Al4P3Bi (I-42m)

This crystal was built from Ga4P3Sb (I-42m; itself made from GaP by substitution) by replacing Sb by Bi, then replacing Ga by Al.

r2SCAN: meta-GGA DFT (VASP), gave the structure
HSE06: hybrid DFT (VASP), relaxed for itself
PBEsol: plane-wave DFT (VASP), relaxed for itself
PET-OMAD-S: machine-learned potential, relaxed for itself

Computing times, on virtual CPUs of a shared AMD EPYC server
Method | k-points | One run
r2SCAN (VASP) | 6×6×6 | 4.1 min on 2 CPUs
PBEsol (VASP) | 6×6×6 | 75 s on 1 CPU
r2SCAN+D4 (VASP) | 6×6×6 | 6.9 min on 1 CPU
DD-RSH-CAM (VASP) | 4×4×4 | 4.5 min on 16 CPUs
HSE06 (VASP) | 3×3×3 | 90 s on 16 CPUs
PET-OMAD-S | n/a | under 1 s on 1 CPU
One run is the wall time to compute the 8-atom cell from scratch, at fixed geometry with those k-points, plus any analysis of its bands, orbitals and charges, which differs between methods. One run of DD-RSH-CAM (VASP) leaves out the run for its permittivity. Semilocal runs correct the energies, forces and stresses of HSE06 (VASP) for a coarse k-mesh, and a single run's time leaves them out.

Spin-orbit coupling is left out of the properties listed below, though the crystal holds Bi. The formation energy's elemental references include orthorhombic P. The HSE06 k-mesh is coarse, which can put its gap about 0.05 eV off.

The crystal is tetragonal, I-42m (No. 121), with a = 5.683 Å, c = 11.311 Å. Its sites are P 4d (0, 1/2, 1/4), 2a (0, 0, 0); Al 8i (0.228, 0.228, 0.1333); Bi 2b (0, 0, 1/2).

Property | Method and value
Band gap (eV) | r2SCAN gives 1.07, HSE06 gives 1.38, PBEsol gives 0.65
Formation energy (eV/atom) | r2SCAN gives −0.493, HSE06 gives −0.488, PBEsol gives −0.346, PET-OMAD-S gives −0.341
Volume per atom (Å³) | r2SCAN gives 22.83, HSE06 gives 22.79, PBEsol gives 22.77, PET-OMAD-S gives 22.72
Bulk modulus (GPa) | r2SCAN gives 76, PBEsol gives 73, PET-OMAD-S gives 69
Harmonic-mean electron mass (m_e) | r2SCAN gives 0.252, HSE06 gives 0.245, PBEsol gives 0.237
Shear modulus (GPa) | r2SCAN gives 44, PBEsol gives 39, PET-OMAD-S gives 35

In r2SCAN the gap is indirect; the valence edge is mainly P p and Bi p. The tight-binding model GFN1-xTB disagrees on the volume per atom, giving 24.67 Å³.

At 0 K, PBEsol finds no imaginary vibration at the zone centre.